Relaxed structures: AlN

One point defect at a time was put into AlN: Al vacancy; O interstitial. The perfect cell has 36 atoms. Its lattice was held, and the atoms relaxed.

A neutral Al vacancy in AlN (P63mc), 36-atom cell, spin-polarized, relaxed in PBEsol (VASP):
{"group": "R3m", "cell": {"a": 9.341, "c": 14.951}, "sites": [["Al", "3a", 0, 0, 0.2754], ["Al", "3a", 0, 0, 0.6105], ["Al", "9b", 0.1076, 0.5538, 0.7765], ["Al", "9b", 0.1102, 0.2205, 0.7774], ["Al", "9b", 0.1109, 0.2218, 0.4436], ["Al", "18c", 0.001, 0.3311, 0.6118], ["N", "3a", 0, 0, 0.0856], ["N", "3a", 0, 0, 0.4036], ["N", "3a", 0, 0, 0.7377], ["N", "9b", 0.0895, 0.5447, 0.5683], ["N", "9b", 0.1092, 0.5546, 0.9047], ["N", "9b", 0.1104, 0.2208, 0.5709], ["N", "18c", 0.0014, 0.3339, 0.4046]]}

A neutral O interstitial in AlN (P63mc), 36-atom cell, relaxed in PBEsol (VASP):
37
Lattice="0 5.393 4.9836 -4.6705 2.6965 -4.9836 -4.6705 -2.6965 4.9836" pbc="T T T"
N -4.69 4.523 -3.138
N -6.217 1.809 -3.048
O -3.114 2.99 -1.312
N -4.655 0.901 -0.555
N -1.572 0.901 -0.555
N -6.207 3.63 -0.574
N -4.707 6.298 -0.61
N -7.784 0.915 -0.54
N -3.114 3.758 -0.062
Al -6.181 1.833 -0.041
Al -3.114 1.786 0.084
Al -4.753 4.588 0.123
N -3.114 7.081 1.729
N -6.208 1.826 1.846
N -4.681 -0.888 1.936
N -7.784 4.504 1.926
Al -7.784 0.855 2.021
N -3.114 1.769 1.986
N -4.699 4.531 1.995
N -1.528 4.531 1.995
Al -4.693 0.914 2.511
Al -1.534 0.914 2.511
Al -6.226 3.591 2.498
Al -3.114 3.602 2.488
Al -4.643 6.324 2.526
N -4.691 0.933 4.409
N -6.191 3.602 4.374
N -3.114 3.606 4.42
Al -4.717 -0.863 4.942
Al -7.784 4.436 4.876
Al -3.114 1.813 4.988
Al -4.665 4.511 4.997
Al -1.562 4.511 4.997
Al -6.145 1.892 5.107
Al -4.671 0.894 7.482
Al -6.255 3.628 7.51
Al -3.114 3.613 7.49
